Relaxed structures: Ir2Pd

Films of Ir2Pd with (100) faces were cut to different thicknesses. Each has the bulk's composition, and bare surfaces. Indices refer to the conventional cell of the ordered crystal (I4/mmm). On the cubic axes of the simpler crystal in which Pd and Ir aren't told apart, (100) is of the type {110}. The in-plane lattice was held at the bulk's, and all atoms relaxed.

Ir2Pd (I4/mmm), relaxed in PBE (Quantum ESPRESSO):
{"group": "I4/mmm", "cell": {"a": 2.755, "c": 11.696}, "sites": [["Ir", "4e", 0, 0, 0.1728], ["Pd", "2b", 0, 0, 0.5]]}

The (100) surface of Ir2Pd (I4/mmm), 4.1 Å film, relaxed in PBE (Quantum ESPRESSO):
9
Lattice="11.6962 0 0 0 2.7546 0 0 0 15.7549" pbc="T T F"
Pd 0 1.377 6.45
Ir 3.735 1.377 6.654
Ir 7.961 1.377 6.654
Ir 1.851 0 7.877
Pd 5.848 0 7.877
Ir 9.846 0 7.877
Ir 3.735 1.377 9.101
Ir 7.961 1.377 9.101
Pd 0 1.377 9.305

The (100) surface of Ir2Pd (I4/mmm), 5.5 Å film, relaxed in PBE (Quantum ESPRESSO):
12
Lattice="11.6962 0 0 0 2.7546 0 0 0 17.1324" pbc="T T F"
Ir 3.692 1.377 6.587
Ir 8.004 1.377 6.587
Pd 0 1.377 6.711
Pd 5.848 0 7.501
Ir 1.946 0 7.954
Ir 9.75 0 7.954
Ir 3.902 1.377 9.179
Ir 7.794 1.377 9.179
Pd 0 1.377 9.631
Pd 5.848 0 10.422
Ir 2.156 0 10.545
Ir 9.541 0 10.545

The (100) surface of Ir2Pd (I4/mmm), 6.9 Å film, relaxed in PBE (Quantum ESPRESSO):
15
Lattice="11.6962 0 0 0 2.7546 0 0 0 18.5098" pbc="T T F"
Pd 0 1.377 6.531
Ir 3.829 1.377 6.659
Ir 7.867 1.377 6.659
Ir 1.97 0 7.832
Pd 5.848 0 7.828
Ir 9.726 0 7.832
Pd 0 1.377 9.255
Ir 3.797 1.377 9.255
Ir 7.899 1.377 9.255
Ir 1.97 0 10.678
Pd 5.848 0 10.682
Ir 9.726 0 10.678
Ir 3.829 1.377 11.851
Ir 7.867 1.377 11.851
Pd 0 1.377 11.979
